Crystal record: Pb7SSe3Te3 (Cm)

The starting structure is that of PbSe (Fm-3m), with 3/7 of the Se replaced by Te and 1/7 of the Se replaced by S in one ordered arrangement.

Method
VASP relaxed the cell in r2SCAN, with PBE PAW potentials (S, Se, Te, Pb_d), a 450 eV cutoff, Gaussian smearing of 0.02 eV. That geometry also served for mBJ (VASP). A copy was also relaxed with PBEsol (VASP).

Computing times, on virtual CPUs of a shared Intel Xeon server
Method | k-points | One run
r2SCAN (VASP) | 5×5×3 | not given
r2SCAN (GPAW) | 5×5×3 | 16 min on 8 CPUs
PBEsol (VASP) | 5×5×3 | not given
mBJ (VASP) | 5×5×3 | not given
One run is the wall time to compute the 14-atom cell from scratch, at fixed geometry with those k-points, plus any analysis of its bands, orbitals and charges, which differs between methods.

Spin-orbit coupling is left out of the properties listed below, though the crystal holds Pb and Te. The formation energy's elemental references include the S8 molecule.

Structure
The crystal is monoclinic (Cm). Its primitive cell in extended XYZ format, in Å:
14
Lattice="-7.047 -3.1676 0.0106 -7.047 3.1676 0.0106 1.4263 0 -9.8829" pbc="T T T"
S -12.576 0 -2.811
Se -7.075 0 -0.074
Se -2.763 0 -1.416
Se -9.901 0 -8.513
Te -4.169 0 -5.652
Te 0.003 0 -7.144
Te -8.362 0 -4.241
Pb -14.048 0 -0.063
Pb -7.129 0 -7.197
Pb -1.313 0 -4.053
Pb -9.985 0 -1.317
Pb -2.902 0 -8.552
Pb -11.357 0 -5.42
Pb -5.57 0 -2.688

Properties
Property | r2SCAN | mBJ | PBEsol
Band gap (eV) | 0.80 | 1.02 | 0.28
Formation energy (eV/atom) | −0.583 | n/a | −0.447
Volume per atom (Å³) | 31.51 | n/a | 30.19
Harmonic-mean electron mass (m_e) | 0.201 | n/a | n/a

In r2SCAN the gap is direct; the valence edge is mainly Te p and Pb s; the conduction edge is mainly Pb p. The tight-binding model GFN1-xTB disagrees on the volume per atom, giving 27.31 Å³.

Stability
At 0 K, the machine-learned potential PET-OMAD-S finds it unstable, with imaginary vibration at the zone centre (down to 58i cm⁻¹).